Relaxed structures from a DFT study of Al on C's site in C (Fd-3m)

They can include metastable forms and reference structures, such as a clean host or a free molecule. Learned potentials proposed many of the starting structures, and made any amorphous part.

A periodic cell (AlC127, charge +1, net moment 2 μB), relaxed in HSE06:
128
Lattice="7.1195 -7.1195 0 7.1195 0 7.1195 0 -7.1195 7.1195" pbc="T T T"
C 4.874 -3.982 1.339
C 3.135 -2.245 1.337
C 6.512 -5.629 1.492
C 1.459 -0.588 1.481
C 5.762 -6.672 2.25
C 3.999 -4.893 2.226
C 2.226 -3.121 2.227
C 7.58 -8.49 2.261
C 6.678 -7.567 3.127
C 4.873 -5.78 3.137
C 8.456 -5.788 3.124
C 3.114 -4.005 3.113
C 6.667 -3.984 3.135
C 1.335 -2.249 3.139
C 4.895 -2.223 3.113
C 3.135 -0.447 3.136
C 7.565 -10.234 4.004
C 5.783 -8.455 4.008
C 9.346 -8.456 4.011
C 4.005 -6.676 4.003
C 7.564 -6.676 4.01
C 2.226 -4.891 3.997
C 5.783 -4.893 4.011
C 4.005 -3.114 4.004
C 6.676 -9.343 4.895
C 4.896 -7.564 4.896
C 8.456 -7.565 4.899
C 3.135 -5.782 4.872
C 6.675 -5.785 4.898
C 10.234 -5.784 4.896
C 1.334 -3.98 4.869
C 4.894 -4.005 4.895
C 8.456 -4.006 4.896
C 3.114 -2.224 4.894
C 6.667 -2.245 4.873
C 4.873 -0.448 4.871
C 7.58 -11.978 5.747
C 5.782 -10.23 5.783
C 9.346 -10.227 5.781
C 4.004 -8.453 5.784
C 7.563 -8.453 5.785
C 11.119 -8.455 5.782
C 2.251 -6.658 5.754
C 5.784 -6.674 5.785
C 9.343 -6.674 5.785
C 4.01 -4.892 5.782
C 7.563 -4.896 5.785
C 5.783 -3.121 5.783
C 1.459 -5.64 6.527
C 6.512 -0.6 6.516
C 6.679 -11.112 6.67
C 4.895 -9.341 6.674
C 8.456 -9.34 6.672
C 3.119 -7.561 6.676
C 6.675 -7.563 6.674
C 10.231 -7.565 6.673
C 4.897 -5.784 6.674
C 8.454 -5.785 6.675
C 12.004 -5.785 6.674
C 3.134 -3.984 6.67
C 6.676 -4.008 6.675
C 10.234 -4.005 6.674
C 4.873 -2.246 6.668
C 8.456 -2.234 6.678
C 9.369 -11.986 7.55
Al 7.572 -13.793 7.564
C 5.763 -11.989 7.564
C 4.005 -10.235 7.561
C 7.564 -10.228 7.563
C 11.125 -10.233 7.566
C 2.25 -8.482 7.578
C 5.784 -8.453 7.564
C 9.342 -8.453 7.564
C 12.882 -8.478 7.563
C 4.006 -6.674 7.564
C 7.563 -6.674 7.563
C 11.119 -6.674 7.564
C 5.784 -4.895 7.563
C 9.343 -4.896 7.563
C 7.564 -3.12 7.565
C 8.456 -11.114 8.449
C 6.675 -9.34 8.453
C 10.234 -9.343 8.453
C 4.897 -7.564 8.453
C 8.454 -7.563 8.452
C 12.003 -7.563 8.453
C 3.119 -5.787 8.451
C 6.675 -5.784 8.453
C 10.231 -5.784 8.454
C 4.895 -4.006 8.454
C 8.456 -4.008 8.455
C 6.679 -2.236 8.457
C 11.123 -12.015 9.343
C 5.783 -10.227 9.344
C 9.344 -10.231 9.343
C 12.902 -10.237 9.344
C 4.01 -8.456 9.345
C 7.564 -8.452 9.342
C 11.121 -8.455 9.345
C 5.784 -6.674 9.341
C 9.342 -6.674 9.342
C 7.562 -4.895 9.342
C 9.37 -13.809 9.373
C 7.564 -11.992 9.365
C 10.234 -11.124 10.233
C 8.455 -9.342 10.231
C 12.015 -9.344 10.234
C 6.675 -7.563 10.229
C 10.234 -7.563 10.232
C 4.895 -5.784 10.231
C 8.456 -5.782 10.228
C 6.676 -4.005 10.233
C 11.124 -13.792 11.124
C 9.344 -12.014 11.126
C 12.902 -12.013 11.119
C 7.57 -10.234 11.124
C 11.122 -10.233 11.123
C 5.783 -8.455 11.116
C 9.344 -8.453 11.12
C 7.564 -6.673 11.116
C 12.015 -11.123 12.013
C 10.233 -9.343 12.014
C 8.456 -7.559 12.003
C 6.679 -5.781 12
C 12.881 -13.795 12.877
C 11.121 -12.012 12.902
C 9.344 -10.236 12.903
C 7.564 -8.475 12.881

A periodic cell (AlC127, net moment 1 μB), relaxed in HSE06:
128
Lattice="7.1195 -7.1195 0 7.1195 0 7.1195 0 -7.1195 7.1195" pbc="T T T"
C 4.87 -3.982 1.331
C 3.135 -2.242 1.33
C 6.509 -5.646 1.471
C 1.461 -0.575 1.468
C 5.752 -6.664 2.25
C 3.996 -4.891 2.225
C 2.226 -3.118 2.226
C 7.584 -8.486 2.257
C 6.677 -7.564 3.12
C 4.87 -5.785 3.134
C 8.456 -5.791 3.118
C 3.111 -4.004 3.112
C 6.669 -3.989 3.128
C 1.329 -2.244 3.134
C 4.894 -2.222 3.112
C 3.135 -0.44 3.134
C 7.567 -10.232 4.003
C 5.783 -8.452 4.005
C 9.345 -8.456 4.008
C 4.003 -6.671 4.002
C 7.562 -6.675 4.006
C 2.226 -4.89 3.998
C 5.78 -4.893 4.008
C 4.003 -3.113 4.003
C 6.675 -9.343 4.893
C 4.895 -7.562 4.893
C 8.454 -7.564 4.895
C 3.135 -5.786 4.873
C 6.674 -5.783 4.895
C 10.231 -5.783 4.893
C 1.329 -3.982 4.872
C 4.894 -4.004 4.894
C 8.454 -4.005 4.894
C 3.111 -2.222 4.894
C 6.668 -2.238 4.878
C 4.87 -0.44 4.872
C 7.584 -11.979 5.75
C 5.783 -10.231 5.783
C 9.345 -10.228 5.78
C 4.005 -8.451 5.784
C 7.562 -8.452 5.784
C 11.116 -8.455 5.781
C 5.784 -6.673 5.783
C 9.34 -6.673 5.784
C 2.258 -6.65 5.753
C 4.01 -4.89 5.78
C 7.561 -4.893 5.784
C 5.78 -3.117 5.784
C 1.462 -5.65 6.539
C 6.509 -0.579 6.536
C 6.677 -11.116 6.671
C 4.895 -9.342 6.673
C 8.454 -9.341 6.671
C 3.121 -7.561 6.675
C 6.674 -7.563 6.673
C 10.228 -7.564 6.672
C 4.897 -5.783 6.672
C 8.453 -5.783 6.673
C 11.999 -5.783 6.672
C 3.135 -3.983 6.676
C 6.674 -4.004 6.674
C 10.231 -4.002 6.673
C 4.87 -2.244 6.676
C 8.456 -2.226 6.68
C 9.378 -11.982 7.54
Al 7.582 -13.792 7.563
C 5.753 -11.986 7.571
C 4.003 -10.234 7.564
C 7.562 -10.23 7.561
C 11.123 -10.232 7.562
C 2.258 -8.482 7.586
C 5.784 -8.452 7.562
C 9.34 -8.452 7.563
C 12.872 -8.479 7.554
C 4.008 -6.673 7.563
C 7.562 -6.673 7.563
C 11.115 -6.673 7.563
C 5.784 -4.894 7.563
C 9.34 -4.893 7.563
C 7.563 -3.115 7.564
C 8.456 -11.118 8.445
C 6.674 -9.341 8.453
C 10.231 -9.343 8.452
C 4.898 -7.564 8.453
C 8.452 -7.562 8.453
C 11.998 -7.564 8.453
C 3.121 -5.785 8.451
C 6.674 -5.783 8.453
C 10.228 -5.782 8.454
C 4.895 -4.003 8.453
C 8.454 -4.004 8.454
C 6.677 -2.229 8.454
C 11.124 -12.014 9.341
C 5.78 -10.228 9.343
C 9.341 -10.233 9.342
C 12.903 -10.234 9.343
C 4.01 -8.455 9.345
C 7.562 -8.452 9.342
C 11.117 -8.454 9.344
C 5.783 -6.673 9.342
C 9.34 -6.673 9.342
C 7.562 -4.893 9.342
C 9.378 -13.815 9.374
C 7.562 -11.999 9.356
C 10.234 -11.124 10.231
C 8.454 -9.342 10.231
C 12.014 -9.342 10.232
C 6.674 -7.562 10.231
C 10.231 -7.562 10.233
C 4.895 -5.782 10.232
C 8.454 -5.781 10.231
C 6.675 -4.003 10.233
C 11.123 -13.793 11.123
C 9.341 -12.014 11.122
C 12.902 -12.012 11.121
C 7.567 -10.233 11.123
C 11.121 -10.232 11.123
C 5.78 -8.452 11.118
C 9.341 -8.452 11.122
C 7.563 -6.672 11.12
C 12.013 -11.123 12.013
C 10.233 -9.341 12.014
C 8.457 -7.556 12.009
C 6.677 -5.781 12.005
C 12.872 -13.801 12.875
C 11.117 -12.011 12.902
C 9.34 -10.233 12.903
C 7.561 -8.466 12.888

A periodic cell (AlC127, charge -1), relaxed in HSE06:
128
Lattice="7.1195 -7.1195 0 7.1195 0 7.1195 0 -7.1195 7.1195" pbc="T T T"
C 4.874 -3.984 1.328
C 3.135 -2.243 1.329
C 6.542 -5.651 1.469
C 1.469 -0.577 1.467
C 3.997 -4.892 2.226
C 2.225 -3.12 2.226
C 7.584 -8.483 2.253
C 5.753 -6.654 2.255
C 6.678 -7.562 3.118
C 4.875 -5.79 3.134
C 8.453 -5.786 3.117
C 3.114 -4.005 3.113
C 6.68 -3.983 3.135
C 1.329 -2.244 3.133
C 4.896 -2.223 3.112
C 3.134 -0.439 3.134
C 7.567 -10.234 4.004
C 5.785 -8.452 4.004
C 9.345 -8.456 4.01
C 4.003 -6.671 4.003
C 7.563 -6.673 4.007
C 2.225 -4.892 3.998
C 5.781 -4.892 4.01
C 4.003 -3.114 4.004
C 6.675 -9.343 4.893
C 4.895 -7.564 4.894
C 8.455 -7.564 4.896
C 3.135 -5.79 4.874
C 6.674 -5.783 4.896
C 10.235 -5.784 4.894
C 1.33 -3.985 4.874
C 4.896 -4.006 4.896
C 8.455 -4.005 4.894
C 3.114 -2.223 4.895
C 6.68 -2.245 4.872
C 4.875 -0.439 4.874
C 7.584 -11.984 5.755
C 5.785 -10.232 5.784
C 9.345 -10.228 5.782
C 4.005 -8.453 5.785
C 7.563 -8.453 5.784
C 11.117 -8.456 5.782
C 2.254 -6.653 5.753
C 5.784 -6.674 5.785
C 9.342 -6.674 5.784
C 4.008 -4.893 5.781
C 7.563 -4.895 5.785
C 5.781 -3.12 5.781
C 1.469 -5.651 6.541
C 6.542 -0.579 6.539
C 6.676 -11.119 6.675
C 4.896 -9.344 6.674
C 8.455 -9.342 6.674
C 3.119 -7.563 6.675
C 6.675 -7.564 6.674
C 10.232 -7.564 6.673
C 4.897 -5.784 6.673
C 8.455 -5.784 6.674
C 12.011 -5.785 6.676
C 3.135 -3.984 6.679
C 6.674 -4.006 6.673
C 10.235 -4.005 6.674
C 4.875 -2.245 6.679
C 8.453 -2.228 6.675
C 9.374 -11.983 7.542
C 12.872 -8.485 7.543
Al 7.56 -13.793 7.564
C 5.753 -11.983 7.584
C 4.002 -10.233 7.567
C 7.563 -10.232 7.564
C 11.122 -10.233 7.561
C 2.254 -8.484 7.585
C 5.784 -8.453 7.564
C 9.342 -8.453 7.564
C 4.006 -6.674 7.563
C 7.563 -6.674 7.564
C 11.12 -6.674 7.563
C 5.784 -4.895 7.564
C 9.342 -4.895 7.564
C 7.563 -3.117 7.563
C 8.454 -11.12 8.452
C 6.674 -9.342 8.454
C 10.235 -9.343 8.454
C 4.897 -7.564 8.454
C 8.455 -7.564 8.453
C 12.011 -7.562 8.451
C 3.12 -5.785 8.452
C 6.675 -5.784 8.454
C 10.233 -5.784 8.453
C 4.896 -4.005 8.453
C 8.455 -4.006 8.454
C 6.677 -2.229 8.451
C 11.124 -12.015 9.342
C 5.78 -10.228 9.345
C 9.342 -10.233 9.342
C 12.905 -10.234 9.342
C 4.009 -8.456 9.346
C 7.563 -8.453 9.342
C 11.123 -8.452 9.342
C 5.784 -6.674 9.343
C 9.342 -6.674 9.342
C 7.563 -4.895 9.343
C 9.374 -13.814 9.373
C 7.542 -11.982 9.375
C 10.234 -11.125 10.233
C 8.455 -9.343 10.233
C 12.016 -9.343 10.232
C 6.675 -7.564 10.231
C 10.234 -7.564 10.233
C 4.896 -5.784 10.233
C 8.455 -5.784 10.232
C 6.675 -4.004 10.233
C 11.123 -13.797 11.123
C 9.341 -12.016 11.124
C 12.905 -12.015 11.123
C 7.561 -10.234 11.123
C 11.123 -10.234 11.123
C 5.78 -8.456 11.117
C 9.342 -8.453 11.123
C 7.563 -6.674 11.121
C 12.016 -11.125 12.014
C 10.234 -9.343 12.014
C 8.453 -7.563 12.009
C 6.677 -5.786 12.01
C 12.872 -13.814 12.873
C 11.122 -12.016 12.904
C 9.342 -10.235 12.905
C 7.543 -8.485 12.871

A periodic cell (AlC127, charge +3), relaxed in HSE06:
128
Lattice="7.1195 -7.1195 0 7.1195 0 7.1195 0 -7.1195 7.1195" pbc="T T T"
C 4.87 -3.973 1.357
C 3.137 -2.243 1.351
C 6.505 -5.611 1.512
C 1.471 -0.597 1.5
C 5.779 -6.674 2.248
C 4.006 -4.89 2.229
C 2.231 -3.118 2.23
C 7.581 -8.483 2.261
C 6.681 -7.562 3.137
C 4.871 -5.764 3.146
C 8.457 -5.784 3.136
C 3.114 -3.999 3.119
C 6.657 -3.976 3.144
C 1.34 -2.249 3.148
C 4.893 -2.22 3.117
C 3.138 -0.45 3.145
C 7.566 -10.23 4.008
C 5.788 -8.452 4.013
C 9.351 -8.453 4.015
C 4.012 -6.678 4.007
C 7.569 -6.672 4.018
C 2.232 -4.888 4.001
C 5.79 -4.89 4.016
C 4.013 -3.111 4.008
C 6.677 -9.339 4.901
C 4.899 -7.56 4.902
C 8.458 -7.562 4.906
C 3.138 -5.771 4.871
C 6.677 -5.781 4.906
C 10.236 -5.781 4.902
C 1.34 -3.973 4.869
C 4.893 -4.002 4.9
C 8.458 -4.004 4.902
C 3.114 -2.222 4.898
C 6.656 -2.245 4.872
C 4.871 -0.458 4.87
C 7.581 -11.978 5.756
C 5.788 -10.226 5.787
C 9.351 -10.224 5.786
C 11.126 -8.451 5.788
C 4.009 -8.45 5.788
C 7.569 -8.449 5.791
C 2.253 -6.662 5.762
C 5.79 -6.671 5.791
C 9.349 -6.671 5.791
C 4.015 -4.89 5.787
C 7.57 -4.893 5.791
C 5.791 -3.118 5.788
C 1.471 -5.625 6.517
C 6.505 -0.611 6.505
C 6.682 -11.104 6.676
C 4.899 -9.337 6.678
C 8.458 -9.335 6.677
C 3.123 -7.556 6.681
C 6.677 -7.56 6.679
C 10.231 -7.561 6.679
C 4.899 -5.78 6.679
C 8.457 -5.782 6.681
C 12.003 -5.782 6.679
C 3.136 -3.979 6.666
C 6.678 -4.008 6.68
C 10.236 -4.003 6.679
C 4.871 -2.248 6.659
C 8.457 -2.235 6.681
Al 7.577 -13.79 7.568
C 5.781 -11.994 7.563
C 9.37 -11.987 7.565
C 4.013 -10.232 7.558
C 7.569 -10.222 7.567
C 11.132 -10.228 7.578
C 2.251 -8.474 7.572
C 12.9 -8.467 7.573
C 5.79 -8.449 7.568
C 9.348 -8.449 7.569
C 4.014 -6.671 7.568
C 7.569 -6.671 7.568
C 11.127 -6.671 7.568
C 5.79 -4.893 7.569
C 9.349 -4.892 7.568
C 7.569 -3.118 7.569
C 8.456 -11.105 8.455
C 6.677 -9.334 8.457
C 10.236 -9.338 8.457
C 4.9 -7.561 8.458
C 8.457 -7.558 8.456
C 12.003 -7.559 8.457
C 3.124 -5.785 8.455
C 6.678 -5.782 8.457
C 10.232 -5.781 8.457
C 4.899 -4.005 8.458
C 8.457 -4.006 8.458
C 6.681 -2.237 8.461
C 11.129 -12.011 9.348
C 5.79 -10.223 9.349
C 9.351 -10.227 9.35
C 4.015 -8.451 9.349
C 7.57 -8.448 9.345
C 5.79 -6.67 9.345
C 9.349 -6.67 9.346
C 7.569 -4.892 9.346
C 9.372 -13.798 9.374
C 7.577 -11.994 9.366
C 12.907 -10.235 9.35
C 11.127 -8.453 9.35
C 10.236 -11.121 10.237
C 8.458 -9.338 10.234
C 12.018 -9.341 10.239
C 6.678 -7.559 10.229
C 10.236 -7.56 10.234
C 4.898 -5.781 10.234
C 8.457 -5.78 10.231
C 6.677 -4.002 10.236
C 11.132 -13.783 11.13
C 9.351 -12.009 11.132
C 12.906 -12.008 11.123
C 7.583 -10.23 11.128
C 11.128 -10.23 11.128
C 5.79 -8.451 11.119
C 9.352 -8.452 11.124
C 7.569 -6.67 11.12
C 12.018 -11.119 12.017
C 10.237 -9.34 12.018
C 8.457 -7.558 12.001
C 6.68 -5.778 11.999
C 12.898 -13.787 12.888
C 11.127 -12.008 12.905
C 9.351 -10.234 12.906
C 7.577 -8.467 12.89

A periodic cell (AlC127, charge +2, net moment 3 μB), relaxed in HSE06:
128
Lattice="7.1195 -7.1195 0 7.1195 0 7.1195 0 -7.1195 7.1195" pbc="T T T"
C 4.871 -3.982 1.341
C 3.136 -2.248 1.345
C 6.525 -5.632 1.488
C 1.499 -0.609 1.5
C 7.566 -8.478 2.249
C 3.998 -4.893 2.226
C 2.225 -3.121 2.226
C 5.758 -6.669 2.251
C 6.675 -7.562 3.127
C 4.871 -5.779 3.137
C 8.452 -5.784 3.128
C 3.114 -4.005 3.113
C 6.665 -3.982 3.137
C 1.34 -2.248 3.138
C 4.895 -2.224 3.114
C 3.136 -0.455 3.137
C 7.562 -10.234 4.004
C 5.783 -8.456 4.007
C 9.344 -8.456 4.011
C 4.002 -6.678 4.005
C 7.563 -6.674 4.011
C 2.225 -4.892 3.997
C 5.781 -4.893 4.01
C 4.004 -3.114 4.004
C 6.675 -9.343 4.895
C 4.896 -7.563 4.896
C 8.454 -7.564 4.9
C 3.136 -5.773 4.871
C 6.674 -5.784 4.898
C 10.233 -5.784 4.896
C 1.34 -3.981 4.87
C 4.895 -4.004 4.893
C 8.454 -4.007 4.896
C 3.114 -2.224 4.894
C 6.665 -2.247 4.871
C 4.871 -0.45 4.87
C 7.566 -11.99 5.759
C 5.782 -10.231 5.782
C 9.344 -10.227 5.781
C 4.007 -8.456 5.782
C 7.562 -8.453 5.785
C 11.117 -8.455 5.782
C 2.247 -6.676 5.76
C 5.785 -6.674 5.785
C 9.342 -6.674 5.785
C 4.011 -4.892 5.782
C 7.563 -4.896 5.786
C 5.782 -3.12 5.783
C 1.499 -5.62 6.508
C 6.525 -0.597 6.519
C 6.676 -11.111 6.676
C 4.896 -9.342 6.674
C 8.454 -9.339 6.674
C 3.127 -7.563 6.675
C 6.675 -7.563 6.674
C 10.229 -7.564 6.674
C 4.899 -5.784 6.674
C 8.453 -5.785 6.675
C 12.002 -5.786 6.675
C 3.136 -3.981 6.662
C 6.674 -4.008 6.673
C 10.233 -4.006 6.674
C 4.871 -2.246 6.667
C 8.452 -2.238 6.673
Al 7.57 -13.793 7.564
C 5.759 -11.988 7.567
C 9.367 -11.99 7.565
C 4.002 -10.233 7.558
C 7.563 -10.227 7.564
C 11.122 -10.235 7.568
C 2.247 -8.477 7.562
C 5.785 -8.453 7.564
C 9.342 -8.453 7.564
C 12.878 -8.48 7.56
C 4.011 -6.674 7.564
C 7.562 -6.674 7.563
C 11.118 -6.674 7.564
C 5.785 -4.895 7.563
C 9.342 -4.896 7.563
C 7.563 -3.121 7.564
C 8.452 -11.109 8.454
C 6.674 -9.339 8.454
C 10.233 -9.342 8.453
C 4.899 -7.564 8.454
C 8.453 -7.562 8.452
C 12.002 -7.562 8.452
C 3.127 -5.785 8.452
C 6.675 -5.784 8.453
C 10.229 -5.784 8.454
C 4.896 -4.006 8.453
C 8.454 -4.009 8.453
C 6.675 -2.236 8.451
C 11.126 -12.012 9.345
C 5.782 -10.228 9.345
C 9.345 -10.23 9.345
C 12.902 -10.237 9.345
C 4.011 -8.456 9.345
C 7.564 -8.452 9.341
C 11.121 -8.455 9.345
C 5.785 -6.674 9.342
C 9.342 -6.675 9.342
C 7.562 -4.895 9.342
C 9.367 -13.792 9.368
C 7.562 -11.986 9.371
C 10.234 -11.124 10.233
C 8.454 -9.342 10.231
C 12.015 -9.344 10.233
C 6.674 -7.565 10.228
C 10.233 -7.563 10.231
C 4.896 -5.785 10.231
C 8.454 -5.784 10.228
C 6.675 -4.005 10.232
C 11.121 -13.789 11.122
C 9.345 -12.012 11.127
C 12.902 -12.012 11.12
C 7.571 -10.234 11.123
C 11.123 -10.233 11.123
C 5.782 -8.455 11.117
C 9.345 -8.455 11.119
C 7.563 -6.674 11.116
C 12.014 -11.124 12.013
C 10.234 -9.344 12.013
C 8.452 -7.564 11.999
C 6.676 -5.786 12
C 12.878 -13.798 12.876
C 11.121 -12.012 12.902
C 9.345 -10.238 12.902
C 7.562 -8.481 12.875

A periodic cell (AlC127, charge +1, net moment 2 μB), relaxed in DD-RSH-CAM:
128
Lattice="7.1195 -7.1195 0 7.1195 0 7.1195 0 -7.1195 7.1195" pbc="T T T"
C 4.874 -3.982 1.339
C 3.135 -2.245 1.337
C 6.512 -5.629 1.491
C 1.459 -0.588 1.481
C 5.761 -6.672 2.25
C 3.999 -4.893 2.225
C 2.226 -3.121 2.226
C 7.58 -8.49 2.261
C 6.679 -7.567 3.127
C 4.873 -5.78 3.137
C 8.456 -5.789 3.124
C 3.114 -4.005 3.113
C 6.667 -3.984 3.135
C 1.334 -2.249 3.139
C 4.895 -2.223 3.113
C 3.135 -0.447 3.136
C 7.565 -10.234 4.004
C 5.783 -8.455 4.008
C 9.345 -8.456 4.011
C 4.005 -6.675 4.003
C 7.564 -6.676 4.01
C 2.226 -4.891 3.997
C 5.782 -4.893 4.011
C 4.005 -3.114 4.004
C 6.676 -9.344 4.895
C 4.896 -7.563 4.896
C 8.456 -7.565 4.899
C 3.135 -5.782 4.872
C 6.676 -5.785 4.898
C 10.234 -5.785 4.896
C 1.334 -3.98 4.869
C 4.895 -4.005 4.895
C 8.456 -4.006 4.896
C 3.114 -2.224 4.894
C 6.667 -2.245 4.873
C 4.873 -0.448 4.871
C 7.58 -11.978 5.747
C 5.782 -10.23 5.783
C 9.345 -10.227 5.781
C 4.003 -8.453 5.784
C 7.563 -8.453 5.785
C 11.119 -8.455 5.782
C 2.251 -6.658 5.754
C 5.784 -6.674 5.786
C 9.343 -6.674 5.785
C 4.01 -4.892 5.782
C 7.563 -4.896 5.785
C 5.783 -3.121 5.783
C 1.458 -5.64 6.527
C 6.512 -0.6 6.516
C 6.68 -11.112 6.67
C 4.895 -9.341 6.674
C 8.456 -9.34 6.672
C 3.119 -7.561 6.676
C 6.675 -7.563 6.674
C 10.231 -7.565 6.674
C 4.897 -5.784 6.674
C 8.455 -5.785 6.675
C 12.004 -5.785 6.674
C 3.134 -3.984 6.67
C 6.676 -4.008 6.675
C 10.234 -4.005 6.674
C 4.873 -2.246 6.669
C 8.456 -2.234 6.679
C 9.369 -11.986 7.549
Al 7.572 -13.793 7.564
C 5.763 -11.989 7.564
C 4.005 -10.235 7.561
C 7.564 -10.228 7.563
C 11.124 -10.233 7.566
C 2.25 -8.482 7.578
C 5.784 -8.453 7.564
C 9.342 -8.453 7.564
C 12.882 -8.478 7.563
C 4.006 -6.674 7.564
C 7.563 -6.674 7.563
C 11.119 -6.674 7.564
C 5.784 -4.895 7.563
C 9.343 -4.896 7.564
C 7.564 -3.12 7.565
C 8.456 -11.114 8.448
C 6.675 -9.34 8.453
C 10.234 -9.343 8.452
C 4.897 -7.564 8.453
C 8.454 -7.563 8.452
C 12.004 -7.563 8.453
C 3.119 -5.787 8.451
C 6.675 -5.785 8.453
C 10.231 -5.784 8.454
C 4.896 -4.007 8.454
C 8.456 -4.008 8.455
C 6.679 -2.236 8.457
C 11.123 -12.015 9.343
C 5.783 -10.227 9.344
C 9.344 -10.231 9.343
C 12.902 -10.237 9.344
C 4.01 -8.456 9.345
C 7.564 -8.452 9.342
C 11.121 -8.455 9.345
C 5.784 -6.674 9.341
C 9.342 -6.674 9.342
C 7.562 -4.895 9.342
C 9.37 -13.81 9.373
C 7.564 -11.992 9.365
C 10.234 -11.124 10.232
C 8.455 -9.342 10.231
C 12.016 -9.344 10.234
C 6.675 -7.563 10.229
C 10.235 -7.563 10.232
C 4.896 -5.785 10.231
C 8.456 -5.782 10.228
C 6.676 -4.005 10.233
C 11.124 -13.792 11.124
C 9.344 -12.014 11.126
C 12.902 -12.013 11.119
C 7.57 -10.234 11.124
C 11.122 -10.233 11.123
C 5.782 -8.455 11.116
C 9.344 -8.453 11.12
C 7.564 -6.673 11.116
C 12.015 -11.123 12.013
C 10.233 -9.343 12.014
C 8.456 -7.559 12.003
C 6.679 -5.781 12
C 12.881 -13.795 12.877
C 11.121 -12.012 12.902
C 9.344 -10.236 12.903
C 7.564 -8.475 12.881

A periodic cell (AlC127, net moment 1 μB), relaxed in DD-RSH-CAM:
128
Lattice="7.1195 -7.1195 0 7.1195 0 7.1195 0 -7.1195 7.1195" pbc="T T T"
C 4.87 -3.982 1.331
C 3.135 -2.242 1.33
C 6.509 -5.646 1.471
C 1.461 -0.574 1.468
C 5.752 -6.664 2.25
C 3.996 -4.891 2.225
C 2.225 -3.118 2.226
C 7.585 -8.486 2.257
C 6.677 -7.564 3.12
C 4.87 -5.786 3.134
C 8.456 -5.791 3.118
C 3.111 -4.004 3.112
C 6.669 -3.989 3.128
C 1.328 -2.244 3.134
C 4.894 -2.222 3.112
C 3.135 -0.439 3.134
C 7.567 -10.232 4.003
C 5.783 -8.452 4.005
C 9.345 -8.456 4.008
C 4.003 -6.671 4.002
C 7.562 -6.675 4.006
C 2.226 -4.89 3.998
C 5.78 -4.893 4.008
C 4.003 -3.113 4.003
C 6.675 -9.343 4.893
C 4.895 -7.562 4.893
C 8.454 -7.564 4.896
C 3.135 -5.787 4.873
C 6.674 -5.783 4.895
C 10.231 -5.783 4.893
C 1.328 -3.983 4.872
C 4.894 -4.004 4.894
C 8.454 -4.005 4.894
C 3.111 -2.222 4.894
C 6.668 -2.238 4.878
C 4.87 -0.44 4.872
C 7.585 -11.98 5.75
C 5.783 -10.231 5.783
C 9.345 -10.228 5.78
C 4.005 -8.451 5.784
C 7.562 -8.452 5.784
C 11.116 -8.455 5.781
C 5.784 -6.673 5.784
C 9.34 -6.673 5.784
C 2.258 -6.649 5.753
C 4.01 -4.89 5.78
C 7.561 -4.893 5.784
C 5.78 -3.117 5.784
C 1.461 -5.65 6.54
C 6.51 -0.579 6.537
C 6.678 -11.116 6.671
C 4.895 -9.342 6.673
C 8.454 -9.341 6.672
C 3.121 -7.561 6.675
C 6.674 -7.563 6.673
C 10.228 -7.564 6.672
C 4.898 -5.782 6.672
C 8.453 -5.783 6.673
C 11.999 -5.783 6.672
C 3.135 -3.983 6.676
C 6.674 -4.004 6.674
C 10.231 -4.002 6.673
C 4.87 -2.244 6.676
C 8.457 -2.226 6.681
C 9.378 -11.982 7.54
Al 7.581 -13.792 7.563
C 5.753 -11.986 7.571
C 4.003 -10.234 7.564
C 7.562 -10.23 7.561
C 11.122 -10.232 7.561
C 2.258 -8.482 7.586
C 5.784 -8.452 7.563
C 9.34 -8.452 7.563
C 12.872 -8.479 7.554
C 4.008 -6.673 7.563
C 7.562 -6.673 7.563
C 11.115 -6.672 7.563
C 5.784 -4.894 7.563
C 9.34 -4.893 7.563
C 7.563 -3.115 7.564
C 8.456 -11.118 8.445
C 6.674 -9.341 8.453
C 10.231 -9.343 8.452
C 4.898 -7.564 8.453
C 8.453 -7.562 8.453
C 11.998 -7.564 8.453
C 3.121 -5.785 8.45
C 6.674 -5.783 8.453
C 10.228 -5.782 8.454
C 4.895 -4.003 8.453
C 8.454 -4.004 8.454
C 6.678 -2.229 8.454
C 11.124 -12.014 9.341
C 5.78 -10.228 9.343
C 9.341 -10.233 9.342
C 12.903 -10.234 9.343
C 4.01 -8.455 9.345
C 7.562 -8.452 9.342
C 11.116 -8.454 9.344
C 5.783 -6.673 9.342
C 9.339 -6.673 9.342
C 7.562 -4.893 9.342
C 9.378 -13.816 9.374
C 7.562 -12 9.356
C 10.234 -11.124 10.231
C 8.454 -9.342 10.231
C 12.014 -9.342 10.232
C 6.674 -7.562 10.231
C 10.231 -7.562 10.233
C 4.895 -5.783 10.232
C 8.454 -5.782 10.231
C 6.675 -4.003 10.233
C 11.122 -13.794 11.123
C 9.341 -12.014 11.122
C 12.902 -12.012 11.121
C 7.567 -10.233 11.123
C 11.121 -10.232 11.123
C 5.78 -8.452 11.118
C 9.341 -8.452 11.122
C 7.563 -6.672 11.12
C 12.013 -11.123 12.013
C 10.233 -9.341 12.014
C 8.457 -7.555 12.009
C 6.678 -5.781 12.005
C 12.872 -13.802 12.875
C 11.117 -12.011 12.902
C 9.34 -10.233 12.903
C 7.561 -8.466 12.889
